Relaxed structures: Hf3ZrO8

In Hf3ZrO8, every Hf atom was replaced by Si or Ti. Each began in the structure of Hf3ZrO8, and the atoms and the lattice relaxed within its symmetry.

Ti3ZrO8 (P-4m2), unstable to distortion according to a learned potential, relaxed in PBEsol (Quantum ESPRESSO) (doubtful):
{"group": "P-4m2", "cell": {"a": 3.418, "c": 10.258}, "sites": [["O", "2g", 0, 0.5, 0.0836], ["O", "2g", 0, 0.5, 0.3302], ["O", "2g", 0, 0.5, 0.5991], ["O", "2g", 0, 0.5, 0.8391], ["Ti", "1a", 0, 0, 0], ["Ti", "2f", 0.5, 0.5, 0.2449], ["Zr", "1d", 0, 0, 0.5]]}

Ti3ZrO8 (P-4m2), held on the lattice of Hf3ZrO8, relaxed in PBEsol (Quantum ESPRESSO):
{"group": "P-4m2", "cell": {"a": 3.559, "c": 10.306}, "sites": [["O", "2g", 0, 0.5, 0.0783], ["O", "2g", 0, 0.5, 0.3263], ["O", "2g", 0, 0.5, 0.5926], ["O", "2g", 0, 0.5, 0.8331], ["Ti", "1a", 0, 0, 0], ["Ti", "2f", 0.5, 0.5, 0.2459], ["Zr", "1d", 0, 0, 0.5]]}
